Relaxed structures: HfO2

The outermost plane of Hf on both faces of a (010) film of HfO2 was replaced by Ti, Zr or W. The film has 18 atoms in its cell. They relaxed, at the in-plane lattice that an earlier step gave it.

A (010) film of HfO2, about 8 Å thick, relaxed in PBEsol (VASP):
18
Lattice="5.2458 0 0 -0.8508 5.0058 0 0 0 20.2942" pbc="T T F"
Hf 3.625 3.561 6.787
O 0.11 4.435 6.816
O 2.213 2.311 7.528
O 4.701 2.263 7.765
O 2.726 4.743 7.983
Hf 0.919 3.596 8.529
Hf 3.404 1.432 9.157
O 1.633 0.361 9.6
O -0.419 2.818 10.132
O 2.204 2.818 10.162
O 4.256 0.361 10.694
Hf 0.781 1.432 11.138
Hf 3.542 3.596 11.765
O 0.104 4.743 12.311
O 2.078 2.263 12.529
O 4.836 2.311 12.766
Hf 1.002 3.561 13.507
O 2.733 4.435 13.478

A (010) film of HfO2, about 8 Å thick, with Ti for the outermost Hf, relaxed in PBEsol (VASP):
18
Lattice="5.2458 0 0 -0.8508 5.0058 0 0 0 19.7197" pbc="T T F"
O -0.03 4.449 6.606
Ti 3.663 3.569 6.667
O 2.263 2.342 7.231
O 4.713 2.277 7.496
O 2.71 4.731 7.677
Hf 0.941 3.578 8.248
Hf 3.415 1.419 8.86
O 1.646 0.349 9.318
O -0.407 2.806 9.856
O 2.216 2.806 9.864
O 4.269 0.349 10.402
Hf 0.792 1.419 10.86
Hf 3.564 3.578 11.472
O 0.087 4.731 12.043
O 2.09 2.277 12.223
O -0.359 2.342 12.488
Ti 1.04 3.569 13.053
O 2.592 4.449 13.114

A (010) film of HfO2, about 8 Å thick, with Zr for the outermost Hf, relaxed in PBEsol (VASP):
18
Lattice="5.2458 0 0 -0.8508 5.0058 0 0 0 19.7197" pbc="T T F"
Zr 3.622 3.566 6.47
O 0.11 4.439 6.534
O 2.217 2.308 7.256
O 4.713 2.256 7.471
O 2.702 4.754 7.674
Hf 0.92 3.591 8.251
Hf 3.407 1.432 8.863
O 1.639 0.356 9.324
O -0.417 2.819 9.843
O 2.206 2.819 9.876
O 4.262 0.356 10.395
Hf 0.784 1.432 10.856
Hf 3.543 3.591 11.469
O 0.08 4.754 12.046
O 2.09 2.256 12.249
O 4.84 2.308 12.464
Zr 0.999 3.566 13.25
O 2.733 4.439 13.186

A (010) film of HfO2, about 8 Å thick, with W for the outermost Hf, relaxed in PBEsol (VASP):
18
Lattice="5.2458 0 0 -0.8508 5.0058 0 0 0 19.7197" pbc="T T F"
W 3.675 3.592 6.77
O -0.074 4.592 6.752
O 4.788 2.136 7.293
O 2.267 2.374 7.343
O 2.468 4.856 7.414
Hf 0.88 3.581 8.297
Hf 3.478 1.397 8.826
O 1.794 0.267 9.458
O -0.362 2.727 9.819
O 2.261 2.727 9.901
O 4.417 0.267 10.262
Hf 0.855 1.397 10.894
Hf 3.503 3.581 11.423
O -0.155 4.856 12.306
O 2.165 2.136 12.426
O -0.356 2.374 12.377
W 1.052 3.592 12.95
O 2.549 4.592 12.967
